Relaxed structures: Ga11SiP4As6Sb2

A second Si atom was put on Ga sites at different distances from the first, in Si-doped Ga6P2As3Sb. All runs used one cell of 24 atoms, in which the atoms and the lattice relaxed.

Ga11SiP4As6Sb2 (Cm), relaxed in r2SCAN:
{"group": "Cm", "cell": {"a": 13.897, "b": 8.076, "c": 11.928, "beta": 125.13}, "sites": [["As", "2a", 0.2903, 0, 0.9094], ["As", "2a", 0.2938, 0.5, 0.9116], ["As", "2a", 0.4605, 0.5, 0.5934], ["As", "2a", 0.463, 0, 0.6003], ["As", "4b", 0.2092, 0.249, 0.5777], ["Ga", "2a", 0.0043, 0.5, 0.0022], ["Ga", "2a", 0.1643, 0, 0.6587], ["Ga", "2a", 0.165, 0.5, 0.658], ["Ga", "2a", 0.3272, 0.5, 0.3429], ["Ga", "2a", 0.3287, 0, 0.3466], ["Ga", "4b", 0.0903, 0.2509, 0.3259], ["Ga", "4b", 0.2389, 0.2468, 0.9848], ["Ga", "4b", 0.4209, 0.2532, 0.6806], ["P", "2a", 0.1217, 0, 0.2392], ["P", "2a", 0.1248, 0.5, 0.2471], ["P", "4b", 0.0413, 0.2433, 0.9248], ["Sb", "4b", 0.3744, 0.2491, 0.2507], ["Si", "2a", 0.0063, 0, 0.0015]]}

Ga11SiP4As6Sb2 (Cm), relaxed in PBEsol:
{"group": "Cm", "cell": {"a": 13.871, "b": 8.053, "c": 11.91, "beta": 125.19}, "sites": [["As", "2a", 0.2897, 0, 0.9088], ["As", "2a", 0.2943, 0.5, 0.912], ["As", "2a", 0.4605, 0.5, 0.5935], ["As", "2a", 0.4638, 0, 0.6014], ["As", "4b", 0.209, 0.2489, 0.5772], ["Ga", "2a", 0.0035, 0.5, 0.0021], ["Ga", "2a", 0.1638, 0, 0.6577], ["Ga", "2a", 0.1653, 0.5, 0.6577], ["Ga", "2a", 0.3268, 0.5, 0.3429], ["Ga", "2a", 0.3293, 0, 0.3477], ["Ga", "4b", 0.0901, 0.2506, 0.3252], ["Ga", "4b", 0.2389, 0.2467, 0.9847], ["Ga", "4b", 0.421, 0.2533, 0.681], ["P", "2a", 0.1221, 0, 0.2396], ["P", "2a", 0.1244, 0.5, 0.2467], ["P", "4b", 0.0415, 0.2433, 0.925], ["Sb", "4b", 0.3743, 0.2491, 0.2507], ["Si", "2a", 0.0067, 0, 0.0022]]}

Ga5SiP2As3Sb (P1), close pair, relaxed in r2SCAN:
24
Lattice="-6.922 4.0918 0.0285 6.9143 4.0782 -0.0369 0.0421 4.0955 -9.6528" pbc="T T T"
Si -6.801 8.209 -9.593
Ga 0.1 8.17 -9.636
Ga 3.448 6.104 -9.495
Ga -3.454 6.158 -9.501
P 1.106 6.089 -8.946
As 4.71 8.18 -8.851
P 1.116 10.269 -8.881
As -2.243 8.173 -8.799
Ga 1.119 6.108 -6.589
Si 1.15 10.238 -6.583
Ga -2.216 4.127 -6.358
Ga -2.234 8.145 -6.367
As 2.259 4.057 -5.789
As 2.243 8.208 -5.842
As 5.875 6.124 -5.654
As -1.08 6.147 -5.554
Ga 2.146 8.188 -3.353
Ga 2.152 4.062 -3.33
Ga -0.952 2.056 -3.123
Ga -0.988 6.126 -3.104
Sb 3.44 6.129 -2.505
P 0.02 4.099 -2.371
Sb -3.478 6.131 -2.405
P 0.019 8.169 -2.298

Ga5SiP2As3Sb (P1), close pair, relaxed in PBEsol:
24
Lattice="-6.9041 4.0834 0.0314 6.8961 4.0694 -0.0379 0.0446 4.0847 -9.6216" pbc="T T T"
Si -6.782 8.185 -9.561
Ga 0.102 8.153 -9.603
Ga -3.443 6.145 -9.472
Ga 3.438 6.088 -9.459
P 1.103 6.076 -8.922
P 1.116 10.245 -8.862
As -2.233 8.155 -8.768
As 4.697 8.16 -8.824
Ga 1.114 6.092 -6.572
Si 1.147 10.217 -6.567
Ga -2.202 4.118 -6.33
Ga -2.222 8.125 -6.337
As 2.258 4.049 -5.776
As 2.24 8.188 -5.837
As 5.859 6.109 -5.627
As -1.073 6.132 -5.523
Ga 2.136 8.173 -3.353
Ga 2.144 4.051 -3.323
Ga -0.942 2.05 -3.101
Ga -0.983 6.112 -3.078
Sb 3.43 6.117 -2.504
P 0.02 4.09 -2.358
Sb -3.471 6.116 -2.393
P 0.019 8.149 -2.288

Ga5SiP2As3Sb (Cm), far pair, relaxed in r2SCAN:
{"group": "Cm", "cell": {"a": 13.879, "b": 8.118, "c": 11.819, "beta": 125.0}, "sites": [["As", "2a", 0.292, 0, 0.9141], ["As", "2a", 0.2952, 0.5, 0.9128], ["As", "2a", 0.4594, 0.5, 0.5902], ["As", "2a", 0.464, 0, 0.6022], ["As", "4b", 0.2087, 0.2485, 0.5783], ["Ga", "2a", 0.005, 0.5, 0.9996], ["Ga", "2a", 0.1652, 0.5, 0.6582], ["Ga", "2a", 0.1655, 0, 0.66], ["Ga", "2a", 0.3276, 0, 0.3491], ["Ga", "4b", 0.0924, 0.2479, 0.3254], ["Ga", "4b", 0.2361, 0.2494, 0.9816], ["Ga", "4b", 0.4193, 0.252, 0.6795], ["P", "2a", 0.1214, 0, 0.2384], ["P", "2a", 0.1291, 0.5, 0.2494], ["P", "4b", 0.0404, 0.2428, 0.9249], ["Sb", "4b", 0.3745, 0.2508, 0.2521], ["Si", "2a", 0.0067, 0, 0.9995], ["Si", "2a", 0.3262, 0.5, 0.343]]}

Ga5SiP2As3Sb (Cm), far pair, relaxed in PBEsol:
{"group": "Cm", "cell": {"a": 13.861, "b": 8.094, "c": 11.798, "beta": 125.07}, "sites": [["As", "2a", 0.2925, 0, 0.9139], ["As", "2a", 0.2956, 0.5, 0.913], ["As", "2a", 0.4595, 0.5, 0.5907], ["As", "2a", 0.4649, 0, 0.6037], ["As", "4b", 0.2086, 0.2485, 0.5779], ["Ga", "2a", 0.0053, 0.5, 0.9997], ["Ga", "2a", 0.1653, 0, 0.6594], ["Ga", "2a", 0.1653, 0.5, 0.6577], ["Ga", "2a", 0.3275, 0, 0.3504], ["Ga", "4b", 0.092, 0.248, 0.3248], ["Ga", "4b", 0.2359, 0.2493, 0.9811], ["Ga", "4b", 0.4192, 0.2523, 0.6798], ["P", "2a", 0.1211, 0, 0.2384], ["P", "2a", 0.129, 0.5, 0.2491], ["P", "4b", 0.0405, 0.2429, 0.9252], ["Sb", "4b", 0.3743, 0.2499, 0.252], ["Si", "2a", 0.0062, 0, 0.9996], ["Si", "2a", 0.3264, 0.5, 0.3429]]}
